Relaxed structures: LaCuOS

The amount of Mg in strained LaCuOS was varied, by putting it in place of one Cu atom in cells of 32 and 16 atoms. In each cell the atoms and the lattice normal to the strained plane relaxed.

LaCuOS (Cmme), under +0.5% of biaxial strain in the (110) plane, relaxed in PBE (VASP):
{"group": "Cmme", "cell": {"a": 5.628, "b": 5.678, "c": 8.598}, "sites": [["Cu", "4b", 0.25, 0, 0.5], ["La", "4g", 0, 0.25, 0.8524], ["O", "4a", 0.25, 0, 0], ["S", "4g", 0, 0.25, 0.3403]]}

LaCuOS (Cmme), under +0.5% of biaxial strain in the (110) plane, relaxed in LAK (VASP):
{"group": "Cmme", "cell": {"a": 5.678, "b": 5.723, "c": 8.598}, "sites": [["Cu", "4b", 0.25, 0, 0.5], ["La", "4g", 0, 0.25, 0.1471], ["O", "4a", 0.25, 0, 0], ["S", "4g", 0, 0.25, 0.6595]]}

Mg substituting for Cu in LaCuOS (Cmme), under +0.5% of biaxial strain in the (110) plane, 12.5% Mg, relaxed in PBE (VASP):
{"group": "F222", "cell": {"a": 11.357, "b": 11.387, "c": 17.195}, "sites": [["Cu", "4d", 0.25, 0.25, 0.75], ["Cu", "8g", 0, 0, 0.2517], ["Cu", "8i", 0.25, 0.0109, 0.75], ["Cu", "8j", 0.011, 0.25, 0.75], ["La", "16k", 0.1246, 0.1246, 0.4275], ["La", "16k", 0.1252, 0.1252, 0.9264], ["Mg", "4c", 0.25, 0.25, 0.25], ["O", "4a", 0, 0, 0], ["O", "4b", 0, 0, 0.5], ["O", "8e", 0.25, 0, 0], ["O", "8f", 0, 0.25, 0], ["O", "8h", 0.25, 0.25, 0.0003], ["S", "16k", 0.1239, 0.1239, 0.1718], ["S", "16k", 0.1252, 0.1252, 0.6686]]}

Mg substituting for Cu in LaCuOS (Cmme), under +0.5% of biaxial strain in the (110) plane, 25% Mg, spin-polarized, relaxed in PBE (VASP):
{"group": "I222", "cell": {"a": 5.678, "b": 5.774, "c": 17.195}, "sites": [["Cu", "2a", 0, 0, 0], ["Cu", "2b", 0, 0.5, 0.5], ["Cu", "2c", 0, 0, 0.5], ["La", "8k", 0.2482, 0.252, 0.322], ["Mg", "2d", 0, 0.5, 0], ["O", "4i", 0, 0, 0.2501], ["O", "4j", 0, 0.5, 0.2496], ["S", "8k", 0.2487, 0.2518, 0.5798]]}

Mg substituting for Cu in LaCuOS (Cmme), under +0.5% of biaxial strain in the (110) plane, 25% Mg, spin-polarized, relaxed in LAK (VASP):
{"group": "I222", "cell": {"a": 5.678, "b": 5.847, "c": 17.195}, "sites": [["Cu", "2a", 0, 0, 0], ["Cu", "2b", 0, 0.5, 0.5], ["Cu", "2c", 0, 0, 0.5], ["La", "8k", 0.2486, 0.2515, 0.3222], ["Mg", "2d", 0, 0.5, 0], ["O", "4i", 0, 0, 0.25], ["O", "4j", 0, 0.5, 0.2502], ["S", "8k", 0.2481, 0.2523, 0.0783]]}
